Relaxed structures: TaB2

One point defect at a time was put into TaB2: Ta vacancy; B interstitial; O interstitial. The perfect cell has 24 atoms. Its lattice was held, and the atoms relaxed.

A neutral Ta vacancy in TaB2 (P6/mmm), 24-atom cell, relaxed in r2SCAN (VASP):
{"group": "P6/mmm", "cell": {"a": 6.183, "c": 6.627}, "sites": [["B", "4h", "1/3", "2/3", 0.2518], ["B", "12o", 0.1641, 0.3282, 0.2442], ["Ta", "1b", 0, 0, 0.5], ["Ta", "3f", 0, 0.5, 0], ["Ta", "3g", 0, 0.5, 0.5]]}

A neutral Ta vacancy in TaB2 (P6/mmm), 24-atom cell, relaxed in PBEsol (VASP):
{"group": "P6/mmm", "cell": {"a": 6.175, "c": 6.579}, "sites": [["B", "4h", "1/3", "2/3", 0.2515], ["B", "12o", 0.1642, 0.3283, 0.2444], ["Ta", "1b", 0, 0, 0.5], ["Ta", "3f", 0, 0.5, 0], ["Ta", "3g", 0, 0.5, 0.5]]}

A neutral B interstitial in TaB2 (P6/mmm), 24-atom cell, relaxed in r2SCAN (VASP):
{"group": "P-6m2", "cell": {"a": 6.183, "c": 6.627}, "sites": [["B", "1a", 0, 0, 0], ["B", "1e", "2/3", "1/3", 0], ["B", "1f", "2/3", "1/3", 0.5], ["B", "2g", 0, 0, 0.3871], ["B", "3j", 0.0079, 0.5039, 0], ["B", "3j", 0.1672, 0.3345, 0], ["B", "3k", 0.1562, 0.3125, 0.5], ["B", "3k", 0.5011, 0.0021, 0.5], ["Ta", "2h", "1/3", "2/3", 0.2544], ["Ta", "6n", 0.3478, 0.1739, 0.2271]]}

A neutral B interstitial in TaB2 (P6/mmm), 24-atom cell, relaxed in PBEsol (VASP):
{"group": "P-6m2", "cell": {"a": 6.175, "c": 6.579}, "sites": [["B", "1a", 0, 0, 0], ["B", "1e", "2/3", "1/3", 0], ["B", "1f", "2/3", "1/3", 0.5], ["B", "2g", 0, 0, 0.3861], ["B", "3j", 0.0079, 0.5039, 0], ["B", "3j", 0.1673, 0.3345, 0], ["B", "3k", 0.1561, 0.3122, 0.5], ["B", "3k", 0.5008, 0.0015, 0.5], ["Ta", "2h", "1/3", "2/3", 0.2546], ["Ta", "6n", 0.3493, 0.1746, 0.2295]]}

A neutral O interstitial in TaB2 (P6/mmm), 24-atom cell, relaxed in r2SCAN (VASP):
{"group": "P3m1", "cell": {"a": 6.183, "c": 6.627}, "sites": [["B", "1a", 0, 0, 0.2359], ["B", "1a", 0, 0, 0.7971], ["B", "1c", "2/3", "1/3", 0.2424], ["B", "1c", "2/3", "1/3", 0.7509], ["B", "3d", 0.0002, 0.5001, 0.2517], ["B", "3d", 0.0015, 0.5007, 0.7551], ["B", "3d", 0.1652, 0.3303, 0.2564], ["B", "3d", 0.1757, 0.3514, 0.785], ["O", "1a", 0, 0, 0.5846], ["Ta", "1b", "1/3", "2/3", 0.0176], ["Ta", "1b", "1/3", "2/3", 0.5096], ["Ta", "3d", 0.3393, 0.1697, 0.0078], ["Ta", "3d", 0.3615, 0.1807, 0.4813]]}

A neutral O interstitial in TaB2 (P6/mmm), 24-atom cell, relaxed in PBEsol (VASP):
{"group": "P3m1", "cell": {"a": 6.175, "c": 6.579}, "sites": [["B", "1a", 0, 0, 0.2365], ["B", "1a", 0, 0, 0.7987], ["B", "1c", "2/3", "1/3", 0.2445], ["B", "1c", "2/3", "1/3", 0.7517], ["B", "3d", 0.0003, 0.5001, 0.2522], ["B", "3d", 0.0013, 0.5006, 0.7552], ["B", "3d", 0.1652, 0.3304, 0.256], ["B", "3d", 0.1751, 0.3502, 0.7818], ["O", "1a", 0, 0, 0.5837], ["Ta", "1b", "1/3", "2/3", 0.0152], ["Ta", "1b", "1/3", "2/3", 0.5085], ["Ta", "3d", 0.3396, 0.1698, 0.007], ["Ta", "3d", 0.3609, 0.1805, 0.485]]}
